Relaxed structures: IrAl

Hydrostatic pressure was applied to IrAl. The atoms and the lattice relaxed at each pressure.

IrAl (Pm-3m), relaxed in AM05+SOC (VASP):
{"group": "Pm-3m", "cell": {"a": 2.987}, "sites": [["Al", "1a", 0, 0, 0], ["Ir", "1b", 0.5, 0.5, 0.5]]}

IrAl (Pm-3m), relaxed in revTPSS (VASP):
{"group": "Pm-3m", "cell": {"a": 2.99}, "sites": [["Al", "1a", 0, 0, 0], ["Ir", "1b", 0.5, 0.5, 0.5]]}

IrAl (Pm-3m), relaxed in vdW-DF-cx (SIESTA):
{"group": "Pm-3m", "cell": {"a": 3.006}, "sites": [["Al", "1a", 0, 0, 0], ["Ir", "1b", 0.5, 0.5, 0.5]]}

IrAl (Pm-3m), at 4 GPa, relaxed in r2SCAN (VASP):
{"group": "Pm-3m", "cell": {"a": 2.979}, "sites": [["Al", "1a", 0, 0, 0], ["Ir", "1b", 0.5, 0.5, 0.5]]}

IrAl (Pm-3m), at 4 GPa, relaxed in revTPSS (VASP):
{"group": "Pm-3m", "cell": {"a": 2.974}, "sites": [["Al", "1a", 0, 0, 0], ["Ir", "1b", 0.5, 0.5, 0.5]]}

IrAl (Pm-3m), at 4 GPa, relaxed in vdW-DF-cx (SIESTA):
{"group": "Pm-3m", "cell": {"a": 2.99}, "sites": [["Al", "1a", 0, 0, 0], ["Ir", "1b", 0.5, 0.5, 0.5]]}

IrAl (Pm-3m), at 8 GPa, relaxed in r2SCAN (VASP):
{"group": "Pm-3m", "cell": {"a": 2.965}, "sites": [["Al", "1a", 0, 0, 0], ["Ir", "1b", 0.5, 0.5, 0.5]]}

IrAl (Pm-3m), at 8 GPa, relaxed in revTPSS (VASP):
{"group": "Pm-3m", "cell": {"a": 2.96}, "sites": [["Al", "1a", 0, 0, 0], ["Ir", "1b", 0.5, 0.5, 0.5]]}

IrAl (Pm-3m), at 8 GPa, relaxed in vdW-DF-cx (SIESTA):
{"group": "Pm-3m", "cell": {"a": 2.975}, "sites": [["Al", "1a", 0, 0, 0], ["Ir", "1b", 0.5, 0.5, 0.5]]}

IrAl (Pm-3m), at 12 GPa, relaxed in r2SCAN (VASP):
{"group": "Pm-3m", "cell": {"a": 2.951}, "sites": [["Al", "1a", 0, 0, 0], ["Ir", "1b", 0.5, 0.5, 0.5]]}

IrAl (Pm-3m), at 12 GPa, relaxed in PBEsol (Quantum ESPRESSO):
{"group": "Pm-3m", "cell": {"a": 2.946}, "sites": [["Al", "1a", 0, 0, 0], ["Ir", "1b", 0.5, 0.5, 0.5]]}

IrAl (Pm-3m), at 12 GPa, relaxed in revTPSS (VASP):
{"group": "Pm-3m", "cell": {"a": 2.947}, "sites": [["Al", "1a", 0, 0, 0], ["Ir", "1b", 0.5, 0.5, 0.5]]}

IrAl (Pm-3m), at 12 GPa, relaxed in vdW-DF-cx (SIESTA):
{"group": "Pm-3m", "cell": {"a": 2.962}, "sites": [["Al", "1a", 0, 0, 0], ["Ir", "1b", 0.5, 0.5, 0.5]]}

IrAl (Pm-3m), at 16 GPa, relaxed in r2SCAN (VASP):
{"group": "Pm-3m", "cell": {"a": 2.939}, "sites": [["Al", "1a", 0, 0, 0], ["Ir", "1b", 0.5, 0.5, 0.5]]}

IrAl (Pm-3m), at 16 GPa, relaxed in PBEsol (Quantum ESPRESSO):
{"group": "Pm-3m", "cell": {"a": 2.933}, "sites": [["Al", "1a", 0, 0, 0], ["Ir", "1b", 0.5, 0.5, 0.5]]}

IrAl (Pm-3m), at 16 GPa, relaxed in AM05+SOC (VASP):
{"group": "Pm-3m", "cell": {"a": 2.931}, "sites": [["Al", "1a", 0, 0, 0], ["Ir", "1b", 0.5, 0.5, 0.5]]}

IrAl (Pm-3m), at 16 GPa, relaxed in revTPSS (VASP):
{"group": "Pm-3m", "cell": {"a": 2.934}, "sites": [["Al", "1a", 0, 0, 0], ["Ir", "1b", 0.5, 0.5, 0.5]]}

IrAl (Pm-3m), at 16 GPa, relaxed in vdW-DF-cx (SIESTA):
{"group": "Pm-3m", "cell": {"a": 2.948}, "sites": [["Al", "1a", 0, 0, 0], ["Ir", "1b", 0.5, 0.5, 0.5]]}
